Relaxed structures: Ga2Al5PAs6

One point defect at a time was put into Ga2Al5PAs6: Al vacancy (site 4 of 5); P-on-Ga antisite (next to 4 As). The perfect cell has 28 atoms. Its lattice was held, and the atoms relaxed.

Ga2Al5PAs6 (Cm), relaxed in PBEsol (our DFT code):
{"group": "Cm", "cell": {"a": 28.485, "b": 3.992, "c": 5.633, "beta": 101.39}, "sites": [["Al", "2a", 0.0722, 0.5, 0.5739], ["Al", "2a", 0.1434, 0, 0.1454], ["Al", "2a", 0.2857, 0, 0.2717], ["Al", "2a", 0.3546, 0.5, 0.8569], ["Al", "2a", 0.4281, 0, 0.4304], ["As", "2a", 0.0001, 0.5, 0.7511], ["As", "2a", 0.0713, 0, 0.3219], ["As", "2a", 0.1445, 0.5, 0.8944], ["As", "2a", 0.2156, 0, 0.4653], ["As", "2a", 0.3557, 0, 0.6048], ["As", "2a", 0.4272, 0.5, 0.1776], ["Ga", "2a", 0.2169, 0.5, 0.7194], ["Ga", "2a", 0.4993, 0.5, 0.0012], ["P", "2a", 0.2857, 0.5, 0.0359]]}

Ga2Al5PAs6 (started in Cm), relaxed in r2SCAN (VASP):
28
Lattice="-1.1175 -3.9934 5.5271 -1.1175 3.9934 5.5271 -13.1364 1.9967 -5.5284" pbc="T T T"
As -12.017 1.999 -0.993
As -8.071 1.99 -0.186
As -4.23 1.997 0.588
Al -10.325 1.996 0.781
Al -6.443 -2 1.652
Al -6.443 1.994 1.652
As -10.583 -0.001 2.176
As -10.583 3.993 2.176
Al -2.527 2 2.354
P -6.704 -0.003 2.958
P -6.704 3.991 2.958
Al -12.837 0.002 3.153
Al -12.837 3.996 3.153
As -2.833 0.003 3.738
Ga -8.869 -0.008 3.946
Ga -8.869 3.985 3.946
As -13.135 1.999 4.535
Al -5.095 0 4.711
Al -5.095 3.994 4.711
As -9.188 1.99 5.342
Ga -1.135 0.006 5.513
As -5.348 1.997 6.115
Al -11.442 1.996 6.308
As -1.396 -1.992 6.909
As -1.396 2.002 6.909
Al -3.645 2 7.881
As -3.951 0.003 9.265
Ga -2.253 0.006 11.04

A neutral Al vacancy (site 4 of 5) in Ga2Al5PAs6 (Cm), 28-atom cell, spin-polarized, relaxed in PBEsol (our DFT code):
27
Lattice="-1.1163 -3.992 5.5217 -1.1163 3.992 5.5217 -13.1277 1.996 -5.524" pbc="T T T"
Al -11.725 0.013 -2.37
As -12.113 2.002 -0.963
As -8.039 1.991 -0.19
Ga -0.032 0.005 -0.011
Al -10.326 1.995 0.768
Al -6.339 -1.993 1.64
Al -6.354 1.968 1.65
As -10.518 -0.007 2.196
As -10.569 3.995 2.185
Al -2.621 -1.922 2.381
Al -2.612 1.946 2.375
P -6.668 3.984 2.923
P -6.48 -0.017 3.01
Al -12.811 -0.007 3.151
Ga -8.687 -0.015 3.922
As -3.256 0.017 3.871
Ga -8.818 3.987 3.933
As -13.123 1.998 4.541
Al -5.07 3.99 4.699
As -9.119 1.983 5.324
Ga -1.328 0.014 5.481
As -5.286 -1.894 5.998
As -5.266 1.89 5.999
Al -11.388 1.992 6.289
As -1.438 -2.005 6.926
As -1.454 2.025 6.934
As -3.929 0.009 9.235

A neutral P-on-Ga antisite (next to 4 As) in Ga2Al5PAs6 (Cm), 28-atom cell, relaxed in PBEsol (our DFT code):
28
Lattice="-1.1163 -3.992 5.5217 -1.1163 3.992 5.5217 -13.1277 1.996 -5.524" pbc="T T T"
As -12.005 1.997 -0.996
As -8.065 1.995 -0.193
As -4.24 1.997 0.58
Al -10.283 -1.997 0.803
Al -10.311 1.996 0.78
As -14.519 0.036 1.393
As -14.521 3.96 1.391
Al -6.432 -2 1.661
Al -6.447 1.999 1.654
As -10.555 0.005 2.18
As -10.571 3.986 2.177
Al -2.541 1.994 2.342
P -6.7 0 2.954
P -6.724 3.99 2.954
Al -12.805 -0.001 3.152
Al -12.813 3.994 3.152
As -2.836 0.001 3.728
Ga -8.874 3.987 3.946
Ga -8.854 0.004 3.951
As -13.065 1.997 4.54
Al -5.098 0.001 4.704
Al -5.134 3.99 4.705
As -9.165 1.996 5.342
Ga -1.128 0.002 5.474
As -5.347 1.994 6.106
Al -3.653 1.999 7.866
As -4.014 0 9.228
P -2.248 0.001 11.023

A neutral P-on-Ga antisite (next to 4 As) in Ga2Al5PAs6 (Cm), 28-atom cell, relaxed in r2SCAN (VASP):
28
Lattice="-1.1175 -3.9934 5.5271 -1.1175 3.9934 5.5271 -13.1364 1.9967 -5.5284" pbc="T T T"
Al -11.703 0.004 -2.367
As -12.009 1.998 -0.993
As -8.073 1.993 -0.188
As -4.244 1.994 0.577
Al -10.281 -1.996 0.805
Al -10.318 1.997 0.785
As -14.534 0.04 1.413
As -14.536 3.956 1.41
Al -6.432 -2 1.659
Al -6.45 1.997 1.652
As -10.566 0.003 2.181
As -10.585 3.992 2.174
Al -2.551 1.994 2.344
P -6.699 -0.001 2.958
P -6.731 3.991 2.951
Al -12.812 0.001 3.162
As -2.839 0.001 3.732
Ga -8.885 3.986 3.945
Ga -8.86 0.001 3.955
As -13.046 1.999 4.542
Al -5.1 0.001 4.712
Al -5.142 3.992 4.701
As -9.166 1.996 5.35
Ga -1.129 0 5.484
As -5.35 1.999 6.106
Al -3.664 2.001 7.874
As -4.039 0.001 9.218
P -2.248 0.001 11.037
